Relaxed structures: LiBO2

Biaxial strain was applied to LiBO2 in the (001) plane. Positive strain is tensile. The atoms and the rest of the lattice relaxed, so that the only stress is the imposed one.

LiBO2 (P21/c), -0.5% biaxial strain in the (001) plane, relaxed in r2SCAN (VASP):
{"group": "P2_1/c", "cell": {"a": 5.799, "b": 4.336, "c": 6.403, "beta": 114.4}, "sites": [["B", "4e", 0.1256, 0.1738, 0.7732], ["Li", "4e", 0.436, 0.7125, 0.848], ["O", "4e", 0.0856, 0.647, 0.2583], ["O", "4e", 0.3572, 0.2246, 0.319]]}

LiBO2 (P21/c), -0.5% biaxial strain in the (001) plane, relaxed in PBEsol (VASP):
{"group": "P2_1/c", "cell": {"a": 5.817, "b": 4.346, "c": 6.436, "beta": 114.17}, "sites": [["B", "4e", 0.1255, 0.1757, 0.7737], ["Li", "4e", 0.4351, 0.7144, 0.8465], ["O", "4e", 0.0858, 0.645, 0.2591], ["O", "4e", 0.3576, 0.2233, 0.3203]]}

LiBO2 (P21/c), -1% biaxial strain in the (001) plane, relaxed in r2SCAN (VASP):
{"group": "P2_1/c", "cell": {"a": 5.77, "b": 4.314, "c": 6.431, "beta": 113.68}, "sites": [["B", "4e", 0.1264, 0.172, 0.7743], ["Li", "4e", 0.4371, 0.7125, 0.8486], ["O", "4e", 0.0863, 0.6497, 0.2578], ["O", "4e", 0.3588, 0.2257, 0.3218]]}

LiBO2 (P21/c), -1% biaxial strain in the (001) plane, relaxed in PBEsol (VASP):
{"group": "P2_1/c", "cell": {"a": 5.789, "b": 4.324, "c": 6.466, "beta": 113.08}, "sites": [["B", "4e", 0.1262, 0.1747, 0.775], ["Li", "4e", 0.4368, 0.7157, 0.8489], ["O", "4e", 0.0867, 0.6471, 0.2595], ["O", "4e", 0.3589, 0.2238, 0.3237]]}

LiBO2 (P21/c), -1.5% biaxial strain in the (001) plane, relaxed in r2SCAN (VASP):
{"group": "P2_1/c", "cell": {"a": 5.742, "b": 4.292, "c": 6.451, "beta": 111.98}, "sites": [["B", "4e", 0.1271, 0.1749, 0.7759], ["Li", "4e", 0.4373, 0.7196, 0.8521], ["O", "4e", 0.0871, 0.6478, 0.2598], ["O", "4e", 0.3596, 0.2231, 0.3258]]}

LiBO2 (P21/c), -1.5% biaxial strain in the (001) plane, relaxed in PBEsol (VASP):
{"group": "P2_1/c", "cell": {"a": 5.76, "b": 4.303, "c": 6.494, "beta": 111.94}, "sites": [["B", "4e", 0.1268, 0.1739, 0.7764], ["Li", "4e", 0.4382, 0.7172, 0.8512], ["O", "4e", 0.0875, 0.649, 0.2603], ["O", "4e", 0.3599, 0.2242, 0.327]]}

LiBO2 (P21/c), -1.5% biaxial strain in the (001) plane, other dimensions held, relaxed in r2SCAN (VASP):
{"group": "P2_1/c", "cell": {"a": 5.741, "b": 4.292, "c": 6.358, "beta": 115.03}, "sites": [["B", "4e", 0.1267, 0.1685, 0.773], ["Li", "4e", 0.4357, 0.7103, 0.8454], ["O", "4e", 0.0859, 0.654, 0.2528], ["O", "4e", 0.3601, 0.2274, 0.3192]]}

LiBO2 (P21/c), -1.5% biaxial strain in the (001) plane, other dimensions held, relaxed in PBEsol (VASP):
{"group": "P2_1/c", "cell": {"a": 5.759, "b": 4.303, "c": 6.388, "beta": 114.82}, "sites": [["B", "4e", 0.1264, 0.1703, 0.7731], ["Li", "4e", 0.4358, 0.7122, 0.8461], ["O", "4e", 0.0864, 0.6523, 0.2539], ["O", "4e", 0.3602, 0.226, 0.3196]]}
